Tetragonal PbMgTa2N4 from first principles

PbMgTa2N4 was built from SrMgTa2N4 (I-4m2; itself made from MgZrN2 by substitution) by replacing Sr by Pb.

PBE: plane-wave DFT (Quantum ESPRESSO), gave the structure
PET-OMat-S: machine-learned potential, relaxed for itself

Computing times, on virtual CPUs of a shared server
Method | k-points | One run
PBE (Quantum ESPRESSO) | 12×12×12 | 3.3 min on 16 CPUs
LAK (VASP) | 12×12×12 | not given
PET-OMat-S | n/a | under 1 s on 1 CPU
One run is the wall time to compute the 8-atom cell from scratch, at fixed geometry with those k-points, plus any analysis of its bands, orbitals and charges, which differs between methods.

A machine-learned potential finds that this structure, once disturbed, distorts and gains at least 310 meV per atom. The density of states is a broadened average over interpolated bands, and can be 20% or more from the value at the Fermi level itself.

{"space_group": "I-4m2 (No. 119)", "abc_angstrom": [4.558, 4.558, 9.3], "angles": [90, 90, 90], "sites": [["N", "4f", 0, 0.5, 0.003], ["N", "4e", 0, 0, 0.2368], ["Mg", "2d", 0.5, 0, 0.25], ["Pb", "2b", 0, 0, 0.5], ["Ta", "2c", 0, 0.5, 0.25], ["Ta", "2a", 0, 0, 0]]}

At 0 K, PET-OMat-S finds it unstable, with imaginary vibration at the zone centre (down to 147i cm⁻¹).

Property | PBE | PET-OMat-S
Formation energy (eV/atom) | −0.226 | −0.285
Volume per atom (Å³) | 12.07 | 12.06
Density of states at E_F (states/eV per atom) | 0.42 | n/a

It has no band gap in PBE, and the states at the Fermi level are mainly Ta d and N p.